Relaxed structures: TaMoSSe3

In TaMoSSe3, every Ta atom was replaced by Ti, V, Sn or Re. Each began in the structure of TaMoSSe3, and the atoms and the lattice relaxed within its symmetry.

VMoSSe3 (P3m1), spin-polarized, relaxed in rev-vdW-DF2 (VASP):
{"group": "P3m1", "cell": {"a": 3.271, "c": 12.672}, "sites": [["Mo", "1c", "2/3", "1/3", 0.258], ["S", "1a", 0, 0, 0.3778], ["Se", "1a", 0, 0, 0.1236], ["Se", "1c", "2/3", "1/3", 0.62], ["Se", "1c", "2/3", "1/3", 0.8739], ["V", "1a", 0, 0, 0.7467]]}

SnMoSSe3 (P3m1), relaxed in rev-vdW-DF2 (VASP):
{"group": "P3m1", "cell": {"a": 3.403, "c": 13.264}, "sites": [["Mo", "1c", "2/3", "1/3", 0.2574], ["S", "1a", 0, 0, 0.3688], ["Se", "1a", 0, 0, 0.1322], ["Se", "1c", "2/3", "1/3", 0.5995], ["Se", "1c", "2/3", "1/3", 0.8953], ["Sn", "1a", 0, 0, 0.7469]]}

ReMoSSe3 (P3m1), unstable to distortion according to a learned potential, relaxed in rev-vdW-DF2 (VASP):
{"group": "P3m1", "cell": {"a": 3.231, "c": 12.858}, "sites": [["Mo", "1c", "2/3", "1/3", 0.2582], ["Re", "1a", 0, 0, 0.7462], ["S", "1a", 0, 0, 0.3775], ["Se", "1a", 0, 0, 0.1242], ["Se", "1c", "2/3", "1/3", 0.6127], ["Se", "1c", "2/3", "1/3", 0.8812]]}

TiMoSSe3 (P3m1), held on the lattice of TaMoSSe3, relaxed in rev-vdW-DF2 (VASP):
{"group": "P3m1", "cell": {"a": 3.343, "c": 12.771}, "sites": [["Mo", "1c", "2/3", "1/3", 0.2573], ["S", "1a", 0, 0, 0.3743], ["Se", "1a", 0, 0, 0.1258], ["Se", "1c", "2/3", "1/3", 0.6181], ["Se", "1c", "2/3", "1/3", 0.8772], ["Ti", "1a", 0, 0, 0.7473]]}
